CaLa3Ni2Si2 (P1)

CaLa3Ni2Si2 was built from Ca2PtSi (P21/m) by replacing 75% of the Ca by La in an ordered pattern, then rearranging the La and Ca atoms into a pattern of space group P1, then replacing Pt by Ni.

r2SCAN: meta-GGA DFT, gave the structure
HSE06: hybrid DFT, at the r2SCAN geometry
PBEsol: plane-wave DFT, relaxed for itself
SevenNet-l3i5: machine-learned potential, relaxed for itself

Computing times, on virtual CPUs of a shared AMD EPYC server
Method | k-points | One run
r2SCAN | 5×5×4 | 2.4 min on 4 CPUs
PBEsol | 5×5×4 | 2.5 min on 2 CPUs
r2SCAN+rVV10 | 5×5×4 | 2.6 min on 2 CPUs
HSE06 | 5×5×4 | 2.8 min on 8 CPUs
SevenNet-l3i5 | n/a | under 1 s on 1 CPU
One run is the wall time to compute the 16-atom cell from scratch, at fixed geometry with those k-points, plus any analysis of its bands, orbitals and charges, which differs between methods.

The properties listed below are for a state with no moment on Ni. HSE06 tends to make a metal's bands too wide and its moments too large, so a GGA is often nearer to measurement. The density of states is a broadened average over interpolated bands, and can be 20% or more from the value at the Fermi level itself.

The crystal is triclinic (P1). Its primitive cell in POSCAR format:
CaLa3Ni2Si2
1.0
-5.2822 4.2448 -0.2702
-5.3367 -4.3189 -0.2229
3.9162 -0.0208 8.5736
Si La Ca Ni
4 6 2 4
Direct
0.1483 0.401 0.256
0.6524 0.9058 0.261
0.3509 0.1017 0.7367
0.841 0.5814 0.7323
0.4726 0.7282 0.4368
0.9825 0.2264 0.4405
0.0189 0.7723 0.5642
0.4631 0.704 0.9021
0.0352 0.7967 0.0916
0.5446 0.2894 0.097
0.5168 0.2611 0.5504
0.9681 0.229 0.905
0.6683 0.9103 0.7767
0.1866 0.4317 0.7832
0.8172 0.5731 0.2176
0.3165 0.0712 0.2131

Property | Method and value
Formation energy (eV/atom) | r2SCAN gives −0.542, PBEsol gives −0.521, SevenNet-l3i5 gives −0.550
Volume per atom (Å³) | r2SCAN gives 23.85, PBEsol gives 22.86, SevenNet-l3i5 gives 23.80
Density of states within 0.4 eV of E_F (states/eV per atom) | r2SCAN gives 0.67, HSE06 gives 0.55, PBEsol gives 0.74

It has no band gap in r2SCAN. It has none in HSE06 either.